W4Ta3Mo (Pm)

This crystal was built from WMo (Ama2; itself made from W by substitution) by replacing 75% of the Mo by Ta in an ordered pattern.

r2SCAN: meta-GGA DFT (VASP), gave the structure
PET-OMat-S: machine-learned potential, relaxed for itself

Computing times, on virtual CPUs of a shared server
Method | k-points | One run
r2SCAN (VASP) | 8×8×8 | 4.4 min on 8 CPUs
PET-OMat-S | n/a | under 1 s on 1 CPU
One run is the wall time to compute the 8-atom cell from scratch, at fixed geometry with those k-points, plus any analysis of its bands, orbitals and charges, which differs between methods.

The density of states is a broadened average over interpolated bands, and can be 20% or more from the value at the Fermi level itself.

The crystal is monoclinic (Pm). Its primitive cell in POSCAR format:
W4Ta3Mo
1.0
0 -5.1434 0
-3.6428 0 3.6455
-3.6189 0 -3.6216
Ta Mo W
3 1 4
Direct
0.25 0.2498 0.9982
0.75 0.5075 0.0025
0.25 0.9929 0.4976
0.75 0.0048 0.2499
0.25 0.7494 0.9978
0.5 0.495 0.5023
0 0.495 0.5023
0.75 0.0055 0.7494

Method | Formation energy (eV/atom) | Volume per atom (Å³) | Bulk modulus (GPa) | Density of states within 0.4 eV of E_F (states/eV per atom)
r2SCAN | 0.094 | 16.96 | n/a | 0.75
PET-OMat-S | 0.068 | 17.17 | 239 | n/a

It has no band gap in r2SCAN, and the states at the Fermi level are mainly W d and Ta d.

At 0 K, PET-OMat-S finds no imaginary vibration in a supercell of 64 atoms. In r2SCAN it is unstable against its elements.